Ca3Co3B4O12 (R3)

The starting structure is that of Cd3Zn3B4O12 (R3), with Zn replaced by Co, and Cd replaced by Ca.

Method
VASP relaxed the atoms and the lattice in PBE+U, with PBE PAW potentials (B, O, Ca_pv, Co), a 520 eV cutoff, Gaussian smearing of 0.05 eV, U = 3.32 eV on Co d and 4×4×4 k-points along the computed cell's own vectors. r2SCAN was run once at that geometry, with no U, from the same starting spins. The spins are collinear and spin–orbit coupling is left out, so no moment has an orbital part. An atom's moment is the part within a sphere round it, so the atoms' moments needn't add up to the cell's. In a test, such moments on V to Ni lay typically 0.2 to 0.4 μB from measured ordered moments. In a test, a search of spin orders like the one below ended with antiparallel spins for three in four known antiferromagnets, and with parallel ones for seven in eight ferromagnets.

Computing times, on virtual CPUs of a shared server
Method | k-points | Work | Runs | Total CPU time
PBE+U (VASP) | 4×4×4 | 1 cell of 22 atoms, relaxed | 5 | 2.6 h
r2SCAN (VASP) | 4×4×4 | 1 cell of 22 atoms, fixed geometry | 1 | 74 min
A total includes any relaxation, mostly from another method's geometry, and further runs for band edges, spin states, other properties or references, whose cells and meshes can differ.

The PBE+U formation energy is against the pure elements, each relaxed by the same method but with no U on Co. It includes the fitted corrections of Wang et al. (2021) that the Materials Project uses: −0.687 eV for each O and −1.638 eV for each Co. In a test on known compounds, such values lay typically 0.05 eV per atom from measured enthalpies, and over 0.18 in one case of ten. It doesn't show whether the crystal is stable against other compounds.

Structure
The crystal is trigonal (R3). Its 22-atom cell in extended XYZ format, in Å:
22
Lattice="4.2719 2.4664 4.2328 -4.2719 2.4664 4.2328 0 -4.9328 4.2328" pbc="T T T"
B 0 0 11.165
B 0 0 5.232
B 0 0 8.124
B 0 0 1.994
O 3.161 -1.627 6.942
O -0.172 3.551 6.942
O -2.989 -1.924 6.942
O 0.183 -1.376 5.232
O 1.1 0.846 5.232
O -1.283 0.529 5.232
O 0.831 1.111 8.182
O -1.378 0.164 8.182
O 0.547 -1.276 8.182
O 1.176 0.737 1.971
O -1.226 0.65 1.971
O 0.05 -1.387 1.971
Ca 2.691 -0.208 8.823
Ca -1.165 2.435 8.823
Ca -1.526 -2.227 8.823
Co 1.307 -2.264 6.584
Co 1.307 2.264 6.584
Co -2.614 0 6.584

Spin moments in μB, in the same order of atoms:
PBE+U: 0.00 0.00 0.00 0.00 0.04 0.04 −0.04 0.05 0.05 −0.04 0.03 −0.03 0.04 0.04 0.04 −0.03 0.00 0.00 0.00 2.70 2.70 −2.70
r2SCAN: 0.00 0.00 0.00 0.00 0.06 0.05 −0.05 0.06 0.06 −0.05 0.04 −0.03 0.05 0.05 0.05 −0.04 0.00 0.00 0.00 2.65 2.65 −2.65

Results
Net spin moment of the 22-atom cell: PBE+U gives 3.00 μB, r2SCAN gives 3.00 μB
Formation energy: PBE+U gives −2.639 eV/atom
Volume: PBE+U gives 12.16 Å³ per atom

In PBE+U the state given has antiparallel spins that don't cancel, and a gap at the computed k-points. Its spins started with sizes of 4 μB on Co. The crystal was first relaxed from a start with parallel spins, and one other pattern of signs was then tried at that geometry. That lay 4 meV per atom of Co below the first state, so it was relaxed in its turn and is the one given. The first had parallel spins, with a net moment of 9.00 μB for this cell. So small a difference leaves the true order open. The relaxation kept the symmetry of the atoms and their starting spins. Any distortions of under 0.02 Å were then averaged out.